Relaxed structures: BaMgTe2O7

In BaMgTe2O7, one Ba atom in 4 was replaced by Na, Sr or La. All runs used one cell of 44 atoms, in which the atoms and the lattice relaxed.

BaMgTe2O7 (Ama2), relaxed in r2SCAN:
{"group": "Ama2", "cell": {"a": 5.578, "b": 15.278, "c": 7.323}, "sites": [["Ba", "4b", 0.25, 0.2088, 0], ["Mg", "4b", 0.25, 0.1175, 0.4858], ["O", "4a", 0, 0, 0.1251], ["O", "4b", 0.25, 0.3641, 0.4976], ["O", "4b", 0.25, 0.4856, 0.9643], ["O", "8c", 0.0057, 0.1438, 0.6881], ["O", "8c", 0.006, 0.3444, 0.809], ["Te", "4b", 0.25, 0.4221, 0.7384], ["Te", "4b", 0.25, 0.4264, 0.2554]]}

Na substituting for Ba in BaMgTe2O7 (Ama2), 1 in 4, spin-polarized, relaxed in r2SCAN:
44
Lattice="0 -7.6656 -3.6758 -5.5641 -0.0109 -7.3288 5.5641 -0.0109 -7.3288" pbc="T T T"
O -0.031 -5.424 -16.055
Mg -1.391 -5.88 -14.607
O 1.38 -7.485 -14.391
O -2.817 -5.32 -13.284
O 0.035 -5.32 -13.284
O 2.741 -5.328 -13.294
Te -1.391 -1.159 -12.876
Te 1.389 -6.52 -12.746
O 0.024 -2.243 -12.379
O -4.125 -5.607 -11.008
O 1.343 -5.607 -11.008
Ba -1.391 -4.475 -11.003
Mg 1.41 -1.838 -10.918
O -1.391 -0.235 -10.74
Na 4.173 -4.27 -10.525
O -2.754 -2.402 -9.61
O -0.028 -2.402 -9.61
O 2.812 -2.398 -9.59
Te -4.205 -6.513 -9.238
Te 1.423 -6.513 -9.238
Te -1.391 -1.217 -9.093
Te 4.173 -1.214 -9.087
O -2.76 -5.468 -8.716
O -0.022 -5.468 -8.716
O 2.813 -5.413 -8.726
O -2.772 -0.027 -8.252
O -0.01 -0.027 -8.252
O 2.772 -0.034 -8.246
Mg -1.391 -5.888 -7.251
Ba -4.161 -3.202 -7.33
Ba 1.379 -3.202 -7.33
O -1.391 -2.102 -7.335
O 4.173 -2.093 -7.32
O 1.402 -7.474 -7.062
O 0.041 -5.317 -5.965
Te -1.391 -1.143 -5.559
Te 1.393 -6.509 -5.417
O -2.84 -2.175 -5.08
O 0.058 -2.175 -5.08
O 2.758 -2.232 -5.05
Mg 1.372 -1.827 -3.589
O -1.391 -0.226 -3.397
O -0.03 -2.387 -2.261
O 0.01 -0.023 -0.917

Na substituting for Ba in BaMgTe2O7 (Ama2), 1 in 4, spin-polarized, relaxed in PBEsol (doubtful):
44
Lattice="0 -7.636 -3.6714 -5.5641 -0.0142 -7.3131 5.5641 -0.0142 -7.3131" pbc="T T T"
O -0.033 -5.403 -16.02
Mg -1.391 -5.857 -14.575
O 1.377 -7.45 -14.385
O -2.797 -5.281 -13.25
O 0.015 -5.281 -13.25
O 2.734 -5.271 -13.273
Te -1.391 -1.158 -12.846
Te 1.395 -6.47 -12.722
O 0.031 -2.256 -12.358
O -4.121 -5.563 -10.977
O 1.339 -5.563 -10.977
Ba -1.391 -4.474 -10.98
Mg 1.408 -1.841 -10.898
O -1.391 -0.25 -10.738
Na 4.173 -4.286 -10.555
O -2.759 -2.423 -9.589
O -0.023 -2.423 -9.589
O 2.806 -2.417 -9.574
Te -4.201 -6.507 -9.204
Te 1.419 -6.507 -9.204
Te -1.391 -1.226 -9.068
Te 4.173 -1.227 -9.065
O -2.745 -5.444 -8.709
O -0.037 -5.444 -8.709
O 2.815 -5.389 -8.707
O -2.775 -0.033 -8.217
O -0.007 -0.033 -8.217
O 2.768 -0.045 -8.208
Ba -4.163 -3.2 -7.307
Ba 1.381 -3.2 -7.307
O -1.391 -2.123 -7.314
O 4.173 -2.122 -7.302
Mg -1.391 -5.846 -7.224
O 1.405 -7.436 -7.072
O 0.048 -5.257 -5.959
Te -1.391 -1.12 -5.546
Te 1.387 -6.455 -5.408
O -2.853 -2.162 -5.084
O 0.071 -2.162 -5.084
O 2.751 -2.242 -5.044
Mg 1.374 -1.826 -3.585
O -1.391 -0.228 -3.409
O -0.024 -2.403 -2.261
O 0.014 -0.03 -0.895

Sr substituting for Ba in BaMgTe2O7 (Ama2), 1 in 4, relaxed in r2SCAN:
44
Lattice="0 -7.5542 -3.6289 -5.5706 0.0223 -7.3046 5.5706 0.0223 -7.3046" pbc="T T T"
O -0.059 -5.321 -16.004
Mg -1.393 -5.71 -14.5
O 1.402 -7.303 -14.326
O -2.837 -5.15 -13.212
O 0.052 -5.15 -13.212
O 2.788 -5.156 -13.133
Te -1.393 -1.071 -12.823
Te 1.406 -6.337 -12.672
O 0.035 -2.142 -12.331
O -2.776 -7.503 -11.839
O -0.009 -7.503 -11.839
O -4.182 -5.447 -10.914
O 1.396 -5.447 -10.914
Ba -1.393 -4.387 -10.943
Sr 4.178 -4.3 -10.931
Mg 1.398 -1.767 -10.856
O -1.393 -0.17 -10.703
O 2.836 -2.389 -9.589
O -2.754 -2.323 -9.562
O -0.031 -2.323 -9.562
Te -4.189 -6.412 -9.159
Te 1.404 -6.412 -9.159
Te 4.178 -1.188 -9.047
Te -1.393 -1.139 -9.046
O 2.844 -5.343 -8.699
O -2.765 -5.348 -8.635
O -0.021 -5.348 -8.635
O 2.764 -0.021 -8.216
Ba -4.172 -3.127 -7.303
Ba 1.386 -3.127 -7.303
O 4.178 -2.071 -7.288
O -1.393 -2.039 -7.289
Mg -1.393 -5.751 -7.159
O 1.384 -7.325 -7.022
O -0.003 -5.178 -5.829
Te -1.393 -1.11 -5.505
Te 1.38 -6.359 -5.367
O -2.802 -2.203 -5.014
O 0.017 -2.203 -5.014
O 2.751 -2.164 -5.026
Mg 1.387 -1.79 -3.551
O -1.393 -0.217 -3.382
O -0.051 -2.411 -2.284
O 0.021 -0.043 -0.912

Sr substituting for Ba in BaMgTe2O7 (Ama2), 1 in 4, relaxed in PBEsol:
44
Lattice="0 -7.5191 -3.6225 -5.5709 0.0212 -7.2897 5.5709 0.0212 -7.2897" pbc="T T T"
O -0.068 -5.292 -15.982
Mg -1.393 -5.677 -14.475
O 1.402 -7.265 -14.314
O -2.831 -5.101 -13.187
O 0.046 -5.101 -13.187
O 2.794 -5.107 -13.103
Te -1.393 -1.06 -12.795
Te 1.405 -6.294 -12.642
O 0.044 -2.143 -12.317
O -2.776 -7.471 -11.793
O -0.01 -7.471 -11.793
O -4.174 -5.394 -10.887
O 1.389 -5.394 -10.887
Ba -1.393 -4.368 -10.918
Sr 4.178 -4.284 -10.901
Mg 1.398 -1.769 -10.839
O -1.393 -0.176 -10.697
O 2.831 -2.406 -9.572
O -2.761 -2.341 -9.544
O -0.025 -2.341 -9.544
Te -4.186 -6.392 -9.133
Te 1.401 -6.392 -9.133
Te -1.393 -1.151 -9.026
Te 4.178 -1.197 -9.027
O 2.853 -5.313 -8.692
O -2.756 -5.308 -8.622
O -0.029 -5.308 -8.622
O 2.761 -0.025 -8.176
Ba -4.172 -3.113 -7.287
Ba 1.386 -3.113 -7.287
O -1.393 -2.063 -7.273
O 4.178 -2.093 -7.271
Mg -1.393 -5.713 -7.146
O 1.384 -7.286 -7.024
O -0.008 -5.128 -5.813
Te -1.393 -1.096 -5.493
Te 1.381 -6.315 -5.352
O -2.812 -2.201 -5.015
O 0.026 -2.201 -5.015
O 2.742 -2.164 -5.027
Mg 1.387 -1.79 -3.549
O -1.393 -0.219 -3.391
O -0.045 -2.427 -2.282
O 0.024 -0.046 -0.886

La substituting for Ba in BaMgTe2O7 (Ama2), 1 in 4, relaxed in r2SCAN:
44
Lattice="0 -7.4694 -3.6184 -5.6205 0.0226 -7.2853 5.6205 0.0226 -7.2853" pbc="T T T"
O -0.1 -5.288 -16.029
Mg -1.405 -5.615 -14.466
O 1.424 -7.192 -14.287
O -2.9 -5.044 -13.215
O 0.09 -5.044 -13.215
O 2.868 -5.127 -12.982
Te -1.405 -1.094 -12.837
Te 1.388 -6.26 -12.598
O 0.044 -2.114 -12.294
O -2.724 -7.348 -11.796
O -0.086 -7.348 -11.796
O -4.174 -5.29 -10.853
O 1.364 -5.29 -10.853
Ba -1.405 -4.325 -10.909
La 4.215 -4.251 -10.896
Mg 1.407 -1.749 -10.843
O -1.405 -0.146 -10.692
O 2.887 -2.507 -9.652
O -2.789 -2.266 -9.541
O -0.021 -2.266 -9.541
Te -4.197 -6.319 -9.124
Te 1.387 -6.319 -9.124
Te 4.215 -1.241 -9.048
Te -1.405 -1.102 -9.028
O 2.91 -5.311 -8.743
O -2.814 -5.222 -8.54
O 0.004 -5.222 -8.54
O 2.566 -0.094 -8.137
Ba -4.188 -3.037 -7.288
Ba 1.378 -3.037 -7.288
O -1.405 -2.048 -7.293
O 4.215 -2.203 -7.239
Mg -1.405 -5.685 -7.116
O 1.386 -7.215 -7.001
O -0.058 -5.149 -5.696
Te -1.405 -1.075 -5.503
Te 1.422 -6.283 -5.312
O -2.799 -2.211 -5.01
O -0.011 -2.211 -5.01
O 2.766 -2.137 -5.009
Mg 1.403 -1.772 -3.558
O -1.405 -0.251 -3.523
O -0.077 -2.529 -2.367
O 0.244 -0.116 -0.852

La substituting for Ba in BaMgTe2O7 (Ama2), 1 in 4, relaxed in PBEsol:
44
Lattice="0 -7.4445 -3.5834 -5.5972 0.0485 -7.2687 5.5972 0.0485 -7.2687" pbc="T T T"
O -0.113 -5.201 -15.949
Mg -1.399 -5.557 -14.398
O 1.419 -7.114 -14.292
O -2.868 -4.959 -13.145
O 0.07 -4.959 -13.145
O 2.867 -5.001 -12.982
Te -1.399 -1.018 -12.767
Te 1.409 -6.168 -12.566
O 0.055 -2.075 -12.273
O -2.766 -7.312 -11.702
O -0.032 -7.312 -11.702
Ba -1.399 -4.281 -10.86
O -4.263 -5.2 -10.807
O 1.464 -5.2 -10.807
La 4.198 -4.212 -10.84
Mg 1.402 -1.712 -10.807
O -1.399 -0.13 -10.682
O 2.874 -2.463 -9.597
O -2.787 -2.271 -9.505
O -0.012 -2.271 -9.505
Te -4.205 -6.293 -9.094
Te 1.406 -6.293 -9.094
Te 4.198 -1.201 -8.983
Te -1.399 -1.093 -8.979
O 2.911 -5.249 -8.681
O -2.783 -5.207 -8.553
O -0.016 -5.207 -8.553
O 2.734 -0.05 -8.17
Ba -4.179 -3.035 -7.257
Ba 1.381 -3.035 -7.257
O 4.198 -2.163 -7.229
O -1.399 -2.077 -7.234
Mg -1.399 -5.653 -7.106
O 1.38 -7.163 -7.023
O -0.069 -5.05 -5.714
Te -1.399 -1.089 -5.471
Te 1.389 -6.217 -5.297
O -2.799 -2.225 -4.972
O 0 -2.225 -4.972
O 2.744 -2.123 -5.004
Mg 1.396 -1.76 -3.538
O -1.399 -0.249 -3.411
O -0.075 -2.511 -2.329
O 0.065 -0.099 -0.901
